Relaxed structures: CaYSe2

The Ca and Y atoms of CaYSe2 were arranged in different patterns on the sites that they share. All patterns used one cell of 16 atoms with 8 of these sites, and the atoms and the lattice relaxed.

CaYSe2 (Imma), relaxed in PBEsol (GPAW):
{"group": "Imma", "cell": {"a": 8.116, "b": 11.509, "c": 8.166}, "sites": [["Ca", "4a", 0, 0, 0], ["Ca", "4d", 0.25, 0.25, 0.75], ["Se", "4e", 0, 0.25, 0.0038], ["Se", "4e", 0, 0.25, 0.4982], ["Se", "8g", 0.25, 0.0012, 0.25], ["Y", "4b", 0, 0, 0.5], ["Y", "4c", 0.25, 0.25, 0.25]]}

CaYSe2 (Fd-3m), relaxed in PBEsol (GPAW):
{"group": "Fd-3m", "origin": 2, "cell": {"a": 11.518}, "sites": [["Ca", "16c", 0, 0, 0], ["Se", "32e", 0.0014, 0.0014, 0.7486], ["Y", "16d", 0, 0, 0.5]]}

CaYSe2 (R-3m), relaxed in r2SCAN (VASP):
{"group": "R-3m", "cell": {"a": 4.101, "c": 20.428}, "sites": [["Ca", "3a", 0, 0, 0], ["Se", "6c", 0, 0, 0.2486], ["Y", "3b", 0, 0, 0.5]]}
